Computed properties of Pt3Se2Te4 (Cm)

The starting structure is that of PtTe2 (P-3m1), with 1/3 of the Te replaced by Se in one ordered arrangement.

Method
PBE: plane-wave DFT, gave the structure
SevenNet-l3i5: machine-learned potential, relaxed for itself

Computing times, on virtual CPUs of a shared Intel Xeon (Granite Rapids) server
Method | k-points | Work | Runs | Total CPU time
PBE | 4×3×1 or 8×8×4 | 4 cells of 9 to 36 atoms, relaxed | 44 | 5.7 h
r2SCAN+SOC | 4×3×1 or 8×8×4 | 4 cells of 9 to 36 atoms, fixed geometry | 4 | 16 h
This crystal was computed as one of a series. A total includes any relaxation, mostly from another method's geometry, and further runs for band edges, spin states, other properties or references, whose cells and meshes can differ.

The density of states is a broadened average over interpolated bands, and can be 20% or more from the value at the Fermi level itself.

Structure
The crystal is monoclinic (Cm). Its primitive cell in extended XYZ format, in Å:
9
Lattice="6.3597 -1.9981 0.0072 6.3597 1.9981 0.0072 -0.8123 0 8.7483" pbc="T T T"
Se 11.71 0 6.116
Se 3.568 0 3.252
Te 8.267 0 5.614
Te 8.196 0 0.2
Te 0.141 0 2.635
Te 3.767 0 8.522
Pt -0.793 0 8.694
Pt 3.681 0 5.842
Pt 8.279 0 2.923

Properties
Property | PBE | SevenNet-l3i5
Formation energy (eV/atom) | −0.373 | −0.406
Volume per atom (Å³) | 24.71 | 26.09
Bulk modulus (GPa) | n/a | 21
Density of states at E_F (states/eV per atom) | 0.34 | n/a

It has no band gap in PBE, and the states at the Fermi level are mainly Te p and Pt d.

Stability
At 0 K, SevenNet-l3i5 finds no imaginary vibration in a supercell of 72 atoms.